Crystal record: Ca2Ni2SiO7 (P-421m)

The starting structure is that of Ca2Al2SiO7 (P-421m), with Al replaced by Ni.

Method
VASP relaxed the atoms and the lattice in PBE+U, with PBE PAW potentials (O, Si, Ca_pv, Ni_pv), a 520 eV cutoff, Gaussian smearing of 0.05 eV, U = 6.2 eV on Ni d and 3×3×4 k-points along the computed cell's own vectors. r2SCAN was run once at that geometry, with no U, from the same starting spins. The spins are collinear and spin–orbit coupling is left out, so no moment has an orbital part. An atom's moment is the part within a sphere round it, so the atoms' moments needn't add up to the cell's. In a test, such moments on V to Ni lay typically 0.2 to 0.4 μB from measured ordered moments. In a test, a search of spin orders like the one below ended with antiparallel spins for three in four known antiferromagnets, and with parallel ones for seven in eight ferromagnets.

Computing times, on virtual CPUs of a shared server
Method | k-points | Work | Runs | Total CPU time
PBE+U (VASP) | 3×3×4 | 1 cell of 24 atoms, relaxed | 12 | 4 h
r2SCAN (VASP) | 3×3×4 | 1 cell of 24 atoms, fixed geometry | 1 | 72 min
A total includes any relaxation, mostly from another method's geometry, and further runs for band edges, spin states, other properties or references, whose cells and meshes can differ.

The PBE+U formation energy is against the pure elements, each relaxed by the same method but with no U on Ni. It includes the fitted corrections of Wang et al. (2021) that the Materials Project uses: −0.687 eV for each O and −2.541 eV for each Ni. In a test on known compounds, such values lay typically 0.05 eV per atom from measured enthalpies, and over 0.18 in one case of ten. It doesn't show whether the crystal is stable against other compounds.

Structure
The crystal is tetragonal (P-421m). Its 24-atom cell in POSCAR format:
Ca2Ni2SiO7
1.0
7.7809 0 0
0 7.7809 0
0 0 5.1703
O Si Ca Ni
14 2 4 4
Direct
0.6407 0.1407 0.6796
0.4029 0.6421 0.1865
0.3593 0.8593 0.6796
0.3579 0.4029 0.8135
0.1407 0.3593 0.3204
0.6421 0.5971 0.8135
0.8579 0.0971 0.1865
0.5 0 0.1955
0 0.5 0.8045
0.1421 0.9029 0.1865
0.0971 0.1421 0.8135
0.8593 0.6407 0.3204
0.9029 0.8579 0.8135
0.5971 0.3579 0.1865
0 0 0
0.5 0.5 0
0.8414 0.3414 0.4804
0.1586 0.6586 0.4804
0.6586 0.8414 0.5196
0.3414 0.1586 0.5196
0.645 0.145 0.0212
0.355 0.855 0.0212
0.855 0.645 0.9788
0.145 0.355 0.9788

Spin moments in μB, in the same order of atoms:
PBE+U: 0.31 −0.11 −0.31 −0.11 −0.31 0.11 0.11 0.00 0.00 −0.11 −0.11 0.31 0.11 0.11 0.00 0.00 0.00 0.00 0.00 0.00 2.04 −2.04 2.04 −2.04
r2SCAN: 0.35 −0.13 −0.35 −0.13 −0.35 0.13 0.13 0.00 0.00 −0.13 −0.13 0.35 0.13 0.13 0.00 0.00 0.00 0.00 0.00 0.00 1.87 −1.87 1.87 −1.87

Results
Net spin moment of the 24-atom cell: PBE+U gives 0.00 μB, r2SCAN gives 0.00 μB
Formation energy: PBE+U gives −2.331 eV/atom
Volume: PBE+U gives 13.04 Å³ per atom

In PBE+U the state given has antiparallel spins that cancel, and a gap at the computed k-points. Its spins started with sizes of 3 μB on Ni. The crystal was first relaxed from a start with parallel spins, and two other patterns of signs were then tried at that geometry. The lower lay 71 meV per atom of Ni below the first state, so it was relaxed in its turn and is the one given. The first had parallel spins, with a net moment of 12.00 μB for this cell. An order that wasn't tried may lie lower. The relaxation kept the symmetry of the atoms and their starting spins. Any distortions of under 0.02 Å were then averaged out.